Relaxed structures: GaScAl2O6

The Sc and Ga atoms of GaScAl2O6 were arranged in different patterns on the sites that they share. All patterns used one cell of 20 atoms with 4 of these sites, and the atoms and the lattice relaxed.

GaScAl2O6 (Pmma), Pmma order with 67% unlike pairs, unstable to distortion according to a learned potential, relaxed in PBEsol (Quantum ESPRESSO):
{"group": "Pmma", "cell": {"a": 7.461, "b": 5.171, "c": 4.856}, "sites": [["Al", "2b", 0, 0.5, 0], ["Al", "2c", 0, 0, 0.5], ["Ga", "2f", 0.25, 0.5, 0.5511], ["O", "2e", 0.25, 0, 0.3658], ["O", "2f", 0.25, 0.5, 0.1663], ["O", "8l", 0.0771, 0.2543, 0.7491], ["Sc", "2e", 0.25, 0, 0.9656]]}

GaScAl2O6 (Pmma), Pmma order with 33% unlike pairs, unstable to distortion according to a learned potential, relaxed in r2SCAN (VASP):
{"group": "Pmma", "cell": {"a": 5.158, "b": 7.479, "c": 4.852}, "sites": [["Al", "4k", 0.25, 0.2573, 0.7624], ["Ga", "2f", 0.25, 0.5, 0.3029], ["O", "2e", 0.25, 0, 0.6232], ["O", "2f", 0.25, 0.5, 0.9212], ["O", "4g", 0, 0.1798, 0], ["O", "4h", 0, 0.3322, 0.5], ["Sc", "2e", 0.25, 0, 0.2141]]}

GaScAl2O6 (Pmma), Pmma order with 33% unlike pairs, unstable to distortion according to a learned potential, relaxed in PBEsol (Quantum ESPRESSO):
{"group": "Pmma", "cell": {"a": 5.161, "b": 7.483, "c": 4.853}, "sites": [["Al", "4k", 0.25, 0.2564, 0.7614], ["Ga", "2f", 0.25, 0.5, 0.3019], ["O", "2e", 0.25, 0, 0.6197], ["O", "2f", 0.25, 0.5, 0.9212], ["O", "4g", 0, 0.1776, 0], ["O", "4h", 0, 0.3323, 0.5], ["Sc", "2e", 0.25, 0, 0.2128]]}
